Tetragonal NbCo2Cu from first principles

NbCo2Cu was derived from MoRh2Cu (I4/mmm) by replacing Rh by Co, then replacing Mo by Nb.

Our DFT code relaxed the cell in PBEsol, with our DFT code's soft PAW datasets, plane waves to 420 eV, Gaussian smearing of 0.1 eV. A copy was also relaxed with the machine-learned potential MACE-MPA-0.

Computing times, on virtual CPUs of a shared AMD EPYC server
Method | k-points | One run
PBEsol (our DFT code) | 15×15×15 | 46 s on 1 CPU
MACE-MPA-0 | n/a | under 1 s on 1 CPU
One run is the wall time to compute the 4-atom cell from scratch, at fixed geometry with those k-points, plus any analysis of its bands, orbitals and charges, which differs between methods.

The properties listed below are for a state with no moment on Co. The Fermi velocity is from interpolated bands, which at times puts it 10 to 20% too low. The density of states is a broadened average over interpolated bands, and can be 20% or more from the value at the Fermi level itself.

Property | PBEsol | MACE-MPA-0
Formation energy (eV/atom) | −0.089 | −0.043
Volume per atom (Å³) | 12.02 | 12.63
Bulk modulus (GPa) | 232 | 203
Density of states at E_F (states/eV per atom) | 0.80 | n/a
Shear modulus (GPa) | 77 | 80
Debye temperature from elasticity (K) | 416 | 426
Highest phonon at Γ (cm⁻¹) | 242 | 238
Mean Fermi velocity (10⁵ m/s) | 3.0 | n/a

It has no band gap in PBEsol, and the states at the Fermi level are mainly Co d. r2SCAN in the program VASP has no result, as it relaxes the crystal to another structure. The hybrid HSE12s in our DFT code has no result, as it relaxes the crystal to another structure.

At 0 K, PBEsol finds no imaginary vibration at the zone centre.

data_NbCo2Cu
_symmetry_space_group_name_H-M 'I4/mmm'
_symmetry_Int_Tables_number 139
_cell_length_a 3.817
_cell_length_b 3.817
_cell_length_c 6.602
_cell_angle_alpha 90
_cell_angle_beta 90
_cell_angle_gamma 90
loop_
_atom_site_label
_atom_site_fract_x
_atom_site_fract_y
_atom_site_fract_z
Cu1 0 0 0.5
Nb1 0 0 0
Co1 0 0.5 0.25